Relaxed structures: Ga2Al2N3P

Biaxial strain was applied to Ga2Al2N3P in the (001) plane. Positive strain is tensile. The atoms and the rest of the lattice relaxed, so that the only stress is the imposed one.

Ga2Al2N3P (Cmm2), relaxed in MS0 (VASP):
{"group": "Cmm2", "cell": {"a": 6.602, "b": 6.711, "c": 4.674}, "sites": [["Al", "4e", 0, 0.2732, 0.4764], ["Ga", "4d", 0.2298, 0.5, 0.0203], ["N", "2b", 0, 0.5, 0.7337], ["N", "4c", 0.25, 0.25, 0.2628], ["P", "2a", 0, 0, 0.7472]]}

Ga2Al2N3P (Cmm2), +0.5% biaxial strain in the (001) plane, relaxed in r2SCAN (VASP):
{"group": "Cmm2", "cell": {"a": 6.645, "b": 6.738, "c": 4.657}, "sites": [["Al", "4e", 0, 0.2736, 0.4768], ["Ga", "4d", 0.2315, 0.5, 0.0202], ["N", "2b", 0, 0.5, 0.7347], ["N", "4c", 0.25, 0.25, 0.2633], ["P", "2a", 0, 0, 0.7449]]}

Ga2Al2N3P (Cmm2), +0.5% biaxial strain in the (001) plane, relaxed in PBEsol (Quantum ESPRESSO):
{"group": "Cmm2", "cell": {"a": 6.645, "b": 6.737, "c": 4.652}, "sites": [["Al", "4e", 0, 0.2739, 0.5237], ["Ga", "4d", 0.2307, 0.5, 0.9792], ["N", "2b", 0, 0.5, 0.2638], ["N", "4c", 0.25, 0.25, 0.7378], ["P", "2a", 0, 0, 0.2546]]}

Ga2Al2N3P (Cmm2), +0.5% biaxial strain in the (001) plane, relaxed in MS0 (VASP):
{"group": "Cmm2", "cell": {"a": 6.635, "b": 6.745, "c": 4.652}, "sites": [["Al", "4e", 0, 0.273, 0.5238], ["Ga", "4d", 0.2297, 0.5, 0.9798], ["N", "2b", 0, 0.5, 0.2666], ["N", "4c", 0.25, 0.25, 0.7368], ["P", "2a", 0, 0, 0.2527]]}

Ga2Al2N3P (Cmm2), +0.5% biaxial strain in the (001) plane, relaxed in HSE06 (VASP):
{"group": "Cmm2", "cell": {"a": 6.637, "b": 6.725, "c": 4.657}, "sites": [["Al", "4e", 0, 0.2736, 0.523], ["Ga", "4d", 0.2315, 0.5, 0.9796], ["N", "2b", 0, 0.5, 0.2636], ["N", "4c", 0.25, 0.25, 0.7378], ["P", "2a", 0, 0, 0.2556]]}

Ga2Al2N3P (Cmm2), +1% biaxial strain in the (001) plane, relaxed in r2SCAN (VASP):
{"group": "Cmm2", "cell": {"a": 6.678, "b": 6.771, "c": 4.633}, "sites": [["Al", "4e", 0, 0.2735, 0.4766], ["Ga", "4d", 0.2317, 0.5, 0.0203], ["N", "2b", 0, 0.5, 0.7346], ["N", "4c", 0.25, 0.25, 0.2636], ["P", "2a", 0, 0, 0.7446]]}

Ga2Al2N3P (Cmm2), +1% biaxial strain in the (001) plane, relaxed in PBEsol (Quantum ESPRESSO):
{"group": "Cmm2", "cell": {"a": 6.678, "b": 6.771, "c": 4.626}, "sites": [["Al", "4e", 0, 0.2739, 0.524], ["Ga", "4d", 0.231, 0.5, 0.9791], ["N", "2b", 0, 0.5, 0.2638], ["N", "4c", 0.25, 0.25, 0.7375], ["P", "2a", 0, 0, 0.255]]}

Ga2Al2N3P (Cmm2), +1% biaxial strain in the (001) plane, relaxed in MS0 (VASP):
{"group": "Cmm2", "cell": {"a": 6.668, "b": 6.778, "c": 4.632}, "sites": [["Al", "4e", 0, 0.2727, 0.476], ["Ga", "4d", 0.2294, 0.5, 0.0202], ["N", "2b", 0, 0.5, 0.733], ["N", "4c", 0.25, 0.25, 0.2635], ["P", "2a", 0, 0, 0.7476]]}

Ga2Al2N3P (Cmm2), +1% biaxial strain in the (001) plane, relaxed in HSE06 (VASP):
{"group": "Cmm2", "cell": {"a": 6.67, "b": 6.758, "c": 4.633}, "sites": [["Al", "4e", 0, 0.2736, 0.5232], ["Ga", "4d", 0.2317, 0.5, 0.9795], ["N", "2b", 0, 0.5, 0.2636], ["N", "4c", 0.25, 0.25, 0.7376], ["P", "2a", 0, 0, 0.2559]]}

Ga2Al2N3P (Cmm2), +1.5% biaxial strain in the (001) plane, relaxed in r2SCAN (VASP):
{"group": "Cmm2", "cell": {"a": 6.711, "b": 6.805, "c": 4.608}, "sites": [["Al", "4e", 0, 0.2734, 0.5237], ["Ga", "4d", 0.2318, 0.5, 0.9796], ["N", "2b", 0, 0.5, 0.2655], ["N", "4c", 0.25, 0.25, 0.7361], ["P", "2a", 0, 0, 0.2557]]}

Ga2Al2N3P (Cmm2), +1.5% biaxial strain in the (001) plane, relaxed in PBEsol (Quantum ESPRESSO):
{"group": "Cmm2", "cell": {"a": 6.711, "b": 6.805, "c": 4.601}, "sites": [["Al", "4e", 0, 0.2738, 0.4758], ["Ga", "4d", 0.2312, 0.5, 0.021], ["N", "2b", 0, 0.5, 0.7361], ["N", "4c", 0.25, 0.25, 0.2628], ["P", "2a", 0, 0, 0.7447]]}

Ga2Al2N3P (Cmm2), +1.5% biaxial strain in the (001) plane, relaxed in MS0 (VASP):
{"group": "Cmm2", "cell": {"a": 6.701, "b": 6.812, "c": 4.61}, "sites": [["Al", "4e", 0, 0.2724, 0.4757], ["Ga", "4d", 0.229, 0.5, 0.0201], ["N", "2b", 0, 0.5, 0.7326], ["N", "4c", 0.25, 0.25, 0.2639], ["P", "2a", 0, 0, 0.748]]}

Ga2Al2N3P (Cmm2), +1.5% biaxial strain in the (001) plane, relaxed in HSE06 (VASP):
{"group": "Cmm2", "cell": {"a": 6.703, "b": 6.792, "c": 4.608}, "sites": [["Al", "4e", 0, 0.2735, 0.5234], ["Ga", "4d", 0.2319, 0.5, 0.9794], ["N", "2b", 0, 0.5, 0.2636], ["N", "4c", 0.25, 0.25, 0.7373], ["P", "2a", 0, 0, 0.2562]]}

Ga2Al2N3P (Cmm2), +1.5% biaxial strain in the (001) plane, other dimensions held, relaxed in r2SCAN (VASP):
{"group": "Cmm2", "cell": {"a": 6.711, "b": 6.805, "c": 4.683}, "sites": [["Al", "4e", 0, 0.2733, 0.5231], ["Ga", "4d", 0.2318, 0.5, 0.9802], ["N", "2b", 0, 0.5, 0.2657], ["N", "4c", 0.25, 0.25, 0.7364], ["P", "2a", 0, 0, 0.2551]]}

Ga2Al2N3P (Cmm2), +1.5% biaxial strain in the (001) plane, other dimensions held, relaxed in PBEsol (Quantum ESPRESSO):
{"group": "Cmm2", "cell": {"a": 6.711, "b": 6.805, "c": 4.677}, "sites": [["Al", "4e", 0, 0.2738, 0.4764], ["Ga", "4d", 0.2312, 0.5, 0.0205], ["N", "2b", 0, 0.5, 0.736], ["N", "4c", 0.25, 0.25, 0.2625], ["P", "2a", 0, 0, 0.7452]]}

Ga2Al2N3P (Cmm2), +1.5% biaxial strain in the (001) plane, other dimensions held, relaxed in MS0 (VASP):
{"group": "Cmm2", "cell": {"a": 6.701, "b": 6.812, "c": 4.674}, "sites": [["Al", "4e", 0, 0.2732, 0.4764], ["Ga", "4d", 0.231, 0.5, 0.0195], ["N", "2b", 0, 0.5, 0.7335], ["N", "4c", 0.25, 0.25, 0.2641], ["P", "2a", 0, 0, 0.7464]]}

Ga2Al2N3P (Cmm2), +1.5% biaxial strain in the (001) plane, other dimensions held, relaxed in HSE06 (VASP):
{"group": "Cmm2", "cell": {"a": 6.703, "b": 6.792, "c": 4.681}, "sites": [["Al", "4e", 0, 0.2734, 0.5228], ["Ga", "4d", 0.2319, 0.5, 0.9798], ["N", "2b", 0, 0.5, 0.2638], ["N", "4c", 0.25, 0.25, 0.7376], ["P", "2a", 0, 0, 0.2557]]}
